Relaxed structures: Hf3ZrO8

Biaxial strain was applied to Hf3ZrO8 in the (110) plane. Positive strain is tensile. The atoms and the rest of the lattice relaxed, so that the only stress is the imposed one.

Hf3ZrO8 (P-4m2), relaxed in optB88-vdW (SIESTA):
{"group": "P-4m2", "cell": {"a": 3.604, "c": 10.466}, "sites": [["Hf", "1c", 0.5, 0.5, 0.5], ["Hf", "2e", 0, 0, 0.2507], ["O", "2g", 0, 0.5, 0.1003], ["O", "2g", 0, 0.5, 0.3492], ["O", "2g", 0, 0.5, 0.5986], ["O", "2g", 0, 0.5, 0.8478], ["Zr", "1b", 0.5, 0.5, 0]]}

Hf3ZrO8 (P-4m2), -1% biaxial strain in the (110) plane, relaxed in PBEsol (VASP):
{"group": "C222", "cell": {"a": 4.985, "b": 5.056, "c": 10.183}, "sites": [["Hf", "2c", 0, 0.5, 0.5], ["Hf", "4i", 0, 0, 0.2508], ["O", "4k", 0.25, 0.25, 0.1482], ["O", "4k", 0.25, 0.25, 0.3973], ["O", "4k", 0.25, 0.25, 0.6464], ["O", "4k", 0.25, 0.25, 0.8952], ["Zr", "2b", 0, 0.5, 0]]}

Hf3ZrO8 (P-4m2), -1% biaxial strain in the (110) plane, relaxed in optB88-vdW (SIESTA):
{"group": "C222", "cell": {"a": 5.046, "b": 5.119, "c": 10.363}, "sites": [["Hf", "2c", 0, 0.5, 0.5], ["Hf", "4i", 0, 0, 0.2506], ["O", "4k", 0.25, 0.25, 0.1503], ["O", "4k", 0.25, 0.25, 0.3997], ["O", "4k", 0.25, 0.25, 0.6491], ["O", "4k", 0.25, 0.25, 0.898], ["Zr", "2b", 0, 0.5, 0]]}

Hf3ZrO8 (P-4m2), -2% biaxial strain in the (110) plane, relaxed in PBEsol (VASP):
{"group": "C222", "cell": {"a": 4.935, "b": 5.076, "c": 10.08}, "sites": [["Hf", "2c", 0, 0.5, 0.5], ["Hf", "4i", 0, 0, 0.2508], ["O", "4k", 0.25, 0.25, 0.1462], ["O", "4k", 0.25, 0.25, 0.3953], ["O", "4k", 0.25, 0.25, 0.6445], ["O", "4k", 0.25, 0.25, 0.8933], ["Zr", "2b", 0, 0.5, 0]]}

Hf3ZrO8 (P-4m2), -2% biaxial strain in the (110) plane, relaxed in optB88-vdW (SIESTA):
{"group": "C222", "cell": {"a": 4.995, "b": 5.141, "c": 10.258}, "sites": [["Hf", "2c", 0, 0.5, 0.5], ["Hf", "4i", 0, 0, 0.2506], ["O", "4k", 0.25, 0.25, 0.1485], ["O", "4k", 0.25, 0.25, 0.3979], ["O", "4k", 0.25, 0.25, 0.6473], ["O", "4k", 0.25, 0.25, 0.8962], ["Zr", "2b", 0, 0.5, 0]]}

Hf3ZrO8 (P-4m2), -3% biaxial strain in the (110) plane, relaxed in PBEsol (VASP):
{"group": "C222", "cell": {"a": 4.884, "b": 5.097, "c": 9.977}, "sites": [["Hf", "2c", 0, 0.5, 0.5], ["Hf", "4i", 0, 0, 0.2508], ["O", "4k", 0.25, 0.25, 0.1443], ["O", "4k", 0.25, 0.25, 0.3934], ["O", "4k", 0.25, 0.25, 0.6427], ["O", "4k", 0.25, 0.25, 0.8915], ["Zr", "2b", 0, 0.5, 0]]}

Hf3ZrO8 (P-4m2), -3% biaxial strain in the (110) plane, relaxed in optB88-vdW (SIESTA):
{"group": "C222", "cell": {"a": 4.944, "b": 5.163, "c": 10.153}, "sites": [["Hf", "2c", 0, 0.5, 0.5], ["Hf", "4i", 0, 0, 0.2506], ["O", "4k", 0.25, 0.25, 0.1468], ["O", "4k", 0.25, 0.25, 0.3962], ["O", "4k", 0.25, 0.25, 0.6455], ["O", "4k", 0.25, 0.25, 0.8945], ["Zr", "2b", 0, 0.5, 0]]}

Hf3ZrO8 (P-4m2), -3% biaxial strain in the (110) plane, other dimensions held, relaxed in PBEsol (VASP):
{"group": "C222", "cell": {"a": 4.884, "b": 5.035, "c": 9.977}, "sites": [["Hf", "2c", 0, 0.5, 0.5], ["Hf", "4i", 0, 0, 0.2508], ["O", "4k", 0.25, 0.25, 0.1431], ["O", "4k", 0.25, 0.25, 0.3922], ["O", "4k", 0.25, 0.25, 0.6414], ["O", "4k", 0.25, 0.25, 0.8903], ["Zr", "2b", 0, 0.5, 0]]}

Hf3ZrO8 (P-4m2), -3% biaxial strain in the (110) plane, other dimensions held, relaxed in optB88-vdW (SIESTA):
{"group": "C222", "cell": {"a": 4.944, "b": 5.097, "c": 10.153}, "sites": [["Hf", "2c", 0, 0.5, 0.5], ["Hf", "4i", 0, 0, 0.2506], ["O", "4k", 0.25, 0.25, 0.1458], ["O", "4k", 0.25, 0.25, 0.3951], ["O", "4k", 0.25, 0.25, 0.6445], ["O", "4k", 0.25, 0.25, 0.8935], ["Zr", "2b", 0, 0.5, 0]]}
